Relaxed structures: CsLaIn2I6

Biaxial strain was applied to CsLaIn2I6 in the (0001) plane. Positive strain is tensile. Indices refer to the conventional cell of the ordered crystal (R3). The atoms and the rest of the lattice relaxed, so that the only stress is the imposed one.

CsLaIn2I6 (R3), relaxed in LDA (CP2K):
{"group": "R3", "cell": {"a": 8.473, "c": 21.946}, "sites": [["Cs", "3a", 0, 0, 0.9848], ["I", "9b", 0.0443, 0.3444, 0.1071], ["I", "9b", 0.0977, 0.7458, 0.2794], ["In", "3a", 0, 0, 0.1928], ["In", "3a", 0, 0, 0.7172], ["La", "3a", 0, 0, 0.5192]]}

CsLaIn2I6 (R3), -0.8% biaxial strain in the (0001) plane, relaxed in r2SCAN (our DFT code):
{"group": "R3", "cell": {"a": 8.701, "c": 23.524}, "sites": [["Cs", "3a", 0, 0, 0.9993], ["I", "9b", 0.0349, 0.3547, 0.1117], ["I", "9b", 0.0859, 0.7286, 0.2728], ["In", "3a", 0, 0, 0.1933], ["In", "3a", 0, 0, 0.7092], ["La", "3a", 0, 0, 0.5183]]}

CsLaIn2I6 (R3), -0.8% biaxial strain in the (0001) plane, relaxed in PBEsol (our DFT code):
{"group": "R3", "cell": {"a": 8.518, "c": 22.93}, "sites": [["Cs", "3a", 0, 0, 0.9952], ["I", "9b", 0.0352, 0.35, 0.1107], ["I", "9b", 0.0927, 0.7387, 0.2749], ["In", "3a", 0, 0, 0.1922], ["In", "3a", 0, 0, 0.7106], ["La", "3a", 0, 0, 0.5187]]}

CsLaIn2I6 (R3), -0.8% biaxial strain in the (0001) plane, relaxed in LDA (CP2K):
{"group": "R3", "cell": {"a": 8.405, "c": 22.212}, "sites": [["Cs", "3a", 0, 0, 0.0142], ["I", "9b", 0.0123, 0.3774, 0.226], ["I", "9b", 0.0156, 0.5829, 0.054], ["In", "3a", 0, 0, 0.2839], ["In", "3a", 0, 0, 0.8084], ["La", "3a", 0, 0, 0.4799]]}

CsLaIn2I6 (R3), +0.8% biaxial strain in the (0001) plane, relaxed in r2SCAN (our DFT code):
{"group": "R3", "cell": {"a": 8.841, "c": 22.968}, "sites": [["Cs", "3a", 0, 0, 0.9959], ["I", "9b", 0.0406, 0.3522, 0.1106], ["I", "9b", 0.0874, 0.7241, 0.2739], ["In", "3a", 0, 0, 0.1956], ["In", "3a", 0, 0, 0.7116], ["La", "3a", 0, 0, 0.5171]]}

CsLaIn2I6 (R3), +0.8% biaxial strain in the (0001) plane, relaxed in PBEsol (our DFT code):
{"group": "R3", "cell": {"a": 8.656, "c": 22.415}, "sites": [["Cs", "3a", 0, 0, 0.9932], ["I", "9b", 0.0374, 0.3479, 0.1102], ["I", "9b", 0.0915, 0.7318, 0.2752], ["In", "3a", 0, 0, 0.1944], ["In", "3a", 0, 0, 0.7126], ["La", "3a", 0, 0, 0.5172]]}

CsLaIn2I6 (R3), +0.8% biaxial strain in the (0001) plane, relaxed in LDA (CP2K):
{"group": "R3", "cell": {"a": 8.54, "c": 21.654}, "sites": [["Cs", "3a", 0, 0, 0.0169], ["I", "9b", 0.0097, 0.3785, 0.2266], ["I", "9b", 0.0218, 0.5917, 0.0536], ["In", "3a", 0, 0, 0.2814], ["In", "3a", 0, 0, 0.8059], ["La", "3a", 0, 0, 0.4817]]}

CsLaIn2I6 (R3), +1.6% biaxial strain in the (0001) plane, relaxed in r2SCAN (our DFT code):
{"group": "R3", "cell": {"a": 8.911, "c": 22.699}, "sites": [["Cs", "3a", 0, 0, 0.0056], ["I", "9b", 0.0176, 0.3763, 0.2232], ["I", "9b", 0.033, 0.6121, 0.059], ["In", "3a", 0, 0, 0.2873], ["In", "3a", 0, 0, 0.8032], ["La", "3a", 0, 0, 0.4836]]}

CsLaIn2I6 (R3), +1.6% biaxial strain in the (0001) plane, relaxed in PBEsol (our DFT code):
{"group": "R3", "cell": {"a": 8.724, "c": 22.135}, "sites": [["Cs", "3a", 0, 0, 0.0082], ["I", "9b", 0.0134, 0.3721, 0.2234], ["I", "9b", 0.0294, 0.6048, 0.0579], ["In", "3a", 0, 0, 0.2862], ["In", "3a", 0, 0, 0.8044], ["La", "3a", 0, 0, 0.4837]]}

CsLaIn2I6 (R3), +1.6% biaxial strain in the (0001) plane, relaxed in LDA (CP2K):
{"group": "R3", "cell": {"a": 8.608, "c": 21.373}, "sites": [["Cs", "3a", 0, 0, 0.0184], ["I", "9b", 0.0083, 0.3788, 0.2269], ["I", "9b", 0.0253, 0.5965, 0.0534], ["In", "3a", 0, 0, 0.28], ["In", "3a", 0, 0, 0.8044], ["La", "3a", 0, 0, 0.4827]]}

CsLaIn2I6 (R3), +1.6% biaxial strain in the (0001) plane, other dimensions held, relaxed in r2SCAN (our DFT code):
{"group": "R3", "cell": {"a": 8.911, "c": 23.24}, "sites": [["Cs", "3a", 0, 0, 0.0017], ["I", "9b", 0.0191, 0.374, 0.2217], ["I", "9b", 0.0338, 0.6146, 0.0607], ["In", "3a", 0, 0, 0.2907], ["In", "3a", 0, 0, 0.8034], ["La", "3a", 0, 0, 0.4836]]}

CsLaIn2I6 (R3), +1.6% biaxial strain in the (0001) plane, other dimensions held, relaxed in PBEsol (our DFT code):
{"group": "R3", "cell": {"a": 8.724, "c": 22.667}, "sites": [["Cs", "3a", 0, 0, 0.0046], ["I", "9b", 0.0147, 0.3701, 0.222], ["I", "9b", 0.0303, 0.6066, 0.0595], ["In", "3a", 0, 0, 0.2893], ["In", "3a", 0, 0, 0.8046], ["La", "3a", 0, 0, 0.4836]]}

CsLaIn2I6 (R3), +1.6% biaxial strain in the (0001) plane, other dimensions held, relaxed in LDA (CP2K):
{"group": "R3", "cell": {"a": 8.608, "c": 21.941}, "sites": [["Cs", "3a", 0, 0, 0.0127], ["I", "9b", 0.0111, 0.3749, 0.2251], ["I", "9b", 0.0247, 0.5967, 0.0555], ["In", "3a", 0, 0, 0.2839], ["In", "3a", 0, 0, 0.8053], ["La", "3a", 0, 0, 0.4826]]}
